Relaxed structures: TiGeO4

Films of TiGeO4 with (110) faces were cut to different thicknesses. Each has the bulk's composition, and bare surfaces. Indices refer to the conventional cell of the ordered crystal (C2/m). The in-plane lattice was held at the bulk's, and all atoms relaxed.

TiGeO4 (C2/m), relaxed in r2SCAN+D3(BJ):
{"group": "C2/m", "cell": {"a": 9.996, "b": 3.76, "c": 7.45, "beta": 112.17}, "sites": [["Ge", "4i", 0.1258, 0, 0.4419], ["O", "4i", 0.0797, 0, 0.6634], ["O", "4i", 0.0868, 0, 0.1732], ["O", "4i", 0.1647, 0.5, 0.963], ["O", "4i", 0.1702, 0.5, 0.4593], ["Ti", "4i", 0.1267, 0, 0.9435]]}

The (110) surface of TiGeO4 (C2/m), 3.5 Å film, relaxed in HSE06:
12
Lattice="7.4357 0.0109 0 -1.8818 5.0163 0 0 0 15.3377" pbc="T T F"
O 2.788 4.034 6.428
O -0.978 4.125 6.466
O 4.636 2.028 7.266
O 0.955 2.151 7.31
Ti -0.887 2.605 7.527
Ge 2.808 2.624 7.584
Ti 0.891 0.225 7.811
Ge 4.632 0.217 7.753
O 6.485 0.689 8.027
O 2.804 0.812 8.072
O -0.9 3.721 8.872
O 2.77 3.823 8.909

The (110) surface of TiGeO4 (C2/m), 3.5 Å film, relaxed in PBEsol:
12
Lattice="7.4694 -0.0001 0 -1.8978 5.0244 0 0 0 15.3377" pbc="T T F"
O 2.803 4.037 6.408
O -1.009 4.121 6.457
O 4.666 2.026 7.263
O 0.952 2.155 7.295
Ti -0.881 2.609 7.527
Ge 2.822 2.624 7.582
Ti 0.881 0.224 7.81
Ge 4.648 0.209 7.755
O 6.518 0.678 8.042
O 2.804 0.807 8.075
O -0.889 3.736 8.881
O 2.769 3.821 8.929

The (110) surface of TiGeO4 (C2/m), 3.5 Å film, relaxed in r2SCAN:
12
Lattice="7.4626 0.0065 0 -1.8916 5.0124 0 0 0 15.3377" pbc="T T F"
O 2.799 4.035 6.421
O -0.991 4.132 6.457
O 4.651 2.024 7.249
O 0.962 2.153 7.296
Ti -0.887 2.6 7.514
Ge 2.82 2.62 7.579
Ti 0.889 0.227 7.824
Ge 4.645 0.214 7.759
O 6.504 0.68 8.041
O 2.815 0.809 8.089
O -0.898 3.708 8.88
O 2.775 3.81 8.917

The (110) surface of TiGeO4 (C2/m), 3.5 Å film, relaxed in r2SCAN+D3(BJ):
12
Lattice="7.4492 0.005 0 -1.8892 4.9943 0 0 0 15.3377" pbc="T T F"
O 2.795 4.025 6.42
O -0.992 4.126 6.458
O 4.64 2.015 7.235
O 0.961 2.145 7.283
Ti -0.885 2.588 7.506
Ge 2.816 2.608 7.574
Ti 0.887 0.228 7.832
Ge 4.635 0.213 7.764
O 6.49 0.677 8.054
O 2.811 0.807 8.102
O -0.895 3.685 8.88
O 2.767 3.79 8.917

The (110) surface of TiGeO4 (C2/m), 7.0 Å film, relaxed in HSE06:
24
Lattice="7.4357 0.0109 0 -1.8818 5.0163 0 0 0 18.8344" pbc="T T F"
O -0.959 4.073 6.494
O 2.763 4.05 6.622
O 0.963 2.054 7.228
O 4.625 2.007 7.26
Ti -0.897 2.534 7.41
Ge 2.808 2.512 7.515
Ti 0.882 0.202 7.897
O 6.496 0.594 7.878
O 2.79 0.706 7.946
Ge 4.634 0.237 7.982
O -0.884 3.506 8.895
O 2.75 3.538 9.004
O 4.692 0.718 9.83
O 0.89 0.739 9.94
O 4.652 3.549 10.888
Ti -0.876 4.043 10.938
Ge 2.808 4.018 10.852
O 0.945 3.662 10.956
Ge 4.634 1.743 11.319
Ti 0.903 1.71 11.424
O 2.817 2.248 11.574
O 6.479 2.201 11.607
O 4.679 0.206 12.212
O 0.965 0.172 12.34

The (110) surface of TiGeO4 (C2/m), 7.0 Å film, relaxed in PBEsol:
24
Lattice="7.4694 -0.0001 0 -1.8978 5.0244 0 0 0 18.8344" pbc="T T F"
O -0.98 4.055 6.484
O 2.771 4.033 6.584
O 0.959 2.04 7.219
O 4.652 1.987 7.249
Ti -0.894 2.522 7.417
Ge 2.821 2.495 7.501
Ti 0.873 0.183 7.895
O 6.524 0.562 7.876
O 2.792 0.682 7.94
Ge 4.648 0.21 7.97
O -0.882 3.502 8.907
O 2.753 3.537 8.996
O 4.716 0.712 9.838
O 0.882 0.747 9.927
O 4.677 3.567 10.895
Ge 2.822 4.039 10.864
Ti -0.873 4.066 10.939
O 0.945 3.687 10.958
Ge 4.648 1.754 11.333
Ti 0.894 1.727 11.417
O 6.511 2.209 11.615
O 2.817 2.262 11.586
O 4.698 0.216 12.25
O 0.98 0.194 12.351

The (110) surface of TiGeO4 (C2/m), 7.0 Å film, relaxed in r2SCAN:
24
Lattice="7.4626 0.0065 0 -1.8916 5.0124 0 0 0 18.8344" pbc="T T F"
O -0.967 4.064 6.477
O 2.77 4.039 6.609
O 0.969 2.048 7.215
O 4.638 1.996 7.249
Ti -0.899 2.521 7.399
Ge 2.817 2.5 7.509
Ti 0.881 0.194 7.898
O 6.514 0.569 7.881
Ge 4.646 0.227 7.981
O 2.8 0.691 7.956
O -0.882 3.489 8.898
O 2.752 3.526 9.003
O 4.714 0.721 9.832
O 0.886 0.751 9.936
O 4.667 3.556 10.879
Ti -0.878 4.046 10.937
Ge 2.82 4.02 10.853
O 0.952 3.677 10.953
Ge 4.649 1.747 11.326
Ti 0.902 1.72 11.435
O 6.497 2.199 11.619
O 2.829 2.251 11.585
O 4.696 0.207 12.225
O 0.971 0.176 12.357

The (110) surface of TiGeO4 (C2/m), 7.0 Å film, relaxed in r2SCAN+D3(BJ):
24
Lattice="7.4492 0.005 0 -1.8892 4.9943 0 0 0 18.8344" pbc="T T F"
O -0.967 4.048 6.477
O 2.763 4.024 6.607
O 0.968 2.036 7.21
O 4.628 1.984 7.246
Ti -0.897 2.506 7.397
Ge 2.811 2.486 7.506
Ti 0.88 0.189 7.902
O 6.502 0.558 7.889
Ge 4.637 0.22 7.985
O 2.794 0.683 7.967
O -0.879 3.469 8.898
O 2.744 3.508 9.001
O 4.708 0.721 9.833
O 0.882 0.756 9.936
Ge 2.815 4.009 10.849
O 4.658 3.547 10.868
O 0.95 3.671 10.946
Ti -0.877 4.036 10.932
Ge 4.641 1.744 11.328
Ti 0.9 1.719 11.437
O 2.824 2.246 11.588
O 6.484 2.194 11.625
O 4.689 0.206 12.227
O 0.969 0.177 12.358

The (110) surface of TiGeO4 (C2/m), 10.5 Å film, relaxed in HSE06:
36
Lattice="7.4357 0.0109 0 -1.8818 5.0163 0 0 0 22.3311" pbc="T T F"
O -0.972 4.064 6.5
O 2.772 4.035 6.627
O 0.966 2.009 7.208
O 4.632 1.967 7.28
Ti -0.897 2.506 7.371
Ge 2.813 2.482 7.495
Ti 0.878 0.18 7.937
O 6.49 0.57 7.939
Ge 4.635 0.199 8.033
O 2.799 0.686 7.981
O -0.873 3.446 8.869
O 2.752 3.512 8.979
O 0.911 0.639 9.963
O 4.668 0.624 9.991
Ge 2.81 3.934 10.818
Ti -0.892 3.964 10.838
O 4.644 3.525 10.892
O 0.95 3.585 10.919
O 2.8 2.145 11.44
O 6.494 2.085 11.412
Ti 0.9 1.695 11.493
Ge 4.634 1.736 11.514
O 4.658 0.03 12.34
O 0.979 0.004 12.368
O 4.691 2.159 13.353
O 0.882 2.214 13.462
Ge 4.691 0.455 14.299
O 4.645 4.985 14.35
O 2.835 0.084 14.392
Ti 1.012 0.464 14.394
Ge 4.631 3.188 14.837
Ti 0.905 3.153 14.96
O -0.958 3.651 15.123
O 2.812 3.703 15.052
O 4.672 1.636 15.705
O 0.98 1.596 15.831

The (110) surface of TiGeO4 (C2/m), 10.5 Å film, relaxed in PBEsol:
36
Lattice="7.4694 -0.0001 0 -1.8978 5.0244 0 0 0 22.3311" pbc="T T F"
O -1.002 4.044 6.483
O 2.781 4.018 6.59
O 0.961 1.987 7.186
O 4.657 1.943 7.264
Ti -0.893 2.489 7.369
Ge 2.822 2.459 7.475
Ti 0.868 0.154 7.931
O 6.518 0.536 7.937
Ge 4.647 0.173 8.017
O 2.797 0.656 7.966
O -0.862 3.433 8.873
O 2.745 3.496 8.97
O 0.908 0.638 9.952
O 4.685 0.614 9.981
Ge 2.82 3.931 10.82
Ti -0.89 3.974 10.837
O 4.668 3.527 10.881
O 0.948 3.591 10.925
O 2.801 2.139 11.45
O 6.521 2.074 11.407
Ti 0.89 1.691 11.494
Ge 4.65 1.735 11.511
O 4.682 0.027 12.35
O 0.989 0.003 12.38
O 4.724 2.169 13.361
O 0.862 2.233 13.458
Ge 4.72 0.468 14.314
O 2.849 0.105 14.394
Ti 1.03 0.487 14.4
O 4.672 5.009 14.365
Ge 4.647 3.206 14.856
Ti 0.892 3.177 14.962
O -0.961 3.678 15.145
O 2.812 3.722 15.067
O 4.689 1.647 15.741
O 1.002 1.621 15.848

The (110) surface of TiGeO4 (C2/m), 10.5 Å film, relaxed in r2SCAN:
36
Lattice="7.4626 0.0065 0 -1.8916 5.0124 0 0 0 22.3311" pbc="T T F"
O -0.986 4.05 6.476
O 2.779 4.021 6.616
O 0.972 1.996 7.188
O 4.644 1.952 7.269
Ti -0.899 2.487 7.354
Ge 2.821 2.464 7.487
Ti 0.876 0.166 7.931
O 6.508 0.542 7.941
Ge 4.647 0.185 8.032
O 2.807 0.665 7.985
O -0.868 3.422 8.865
O 2.753 3.49 8.979
O 0.911 0.644 9.954
O 4.684 0.622 9.986
Ge 2.818 3.926 10.818
Ti -0.894 3.96 10.832
O 4.657 3.525 10.882
O 0.956 3.59 10.918
O 2.81 2.136 11.45
O 6.512 2.07 11.414
Ti 0.899 1.694 11.499
Ge 4.649 1.735 11.513
O 4.675 0.026 12.345
O -0.906 5.01 12.378
O 4.715 2.171 13.353
O 0.873 2.232 13.466
Ge 4.712 0.463 14.3
O 4.66 4.996 14.346
O 2.851 0.106 14.39
Ti 1.021 0.475 14.4
Ge 4.646 3.196 14.844
Ti 0.904 3.167 14.977
O -0.967 3.658 15.143
O 2.823 3.709 15.062
O 4.688 1.639 15.715
O 0.991 1.604 15.855

The (110) surface of TiGeO4 (C2/m), 10.5 Å film, relaxed in r2SCAN+D3(BJ):
36
Lattice="7.4492 0.005 0 -1.8892 4.9943 0 0 0 22.3311" pbc="T T F"
O -0.986 4.033 6.479
O 2.773 4.006 6.62
O 0.971 1.985 7.186
O 4.634 1.94 7.27
Ti -0.898 2.472 7.355
Ge 2.815 2.45 7.489
Ti 0.874 0.162 7.939
Ge 4.637 0.18 8.04
O 6.495 0.532 7.953
O 2.801 0.656 7.997
O -0.865 3.401 8.869
O 2.745 3.47 8.982
O 0.909 0.644 9.954
O 4.675 0.621 9.987
Ti -0.894 3.944 10.83
Ge 2.812 3.91 10.818
O 4.648 3.514 10.878
O 0.954 3.581 10.917
O 6.499 2.057 11.415
Ti 0.897 1.688 11.501
Ge 4.64 1.728 11.513
O 2.805 2.124 11.453
O 4.667 0.023 12.344
O -0.905 4.989 12.377
O 4.708 2.168 13.349
O 0.869 2.232 13.462
Ge 4.705 0.463 14.291
O 4.652 4.982 14.334
O 2.847 0.112 14.378
Ti 1.019 0.477 14.392
Ge 4.638 3.188 14.842
Ti 0.901 3.161 14.976
O -0.967 3.648 15.145
O 2.819 3.697 15.061
O 4.68 1.631 15.711
O 0.99 1.599 15.852
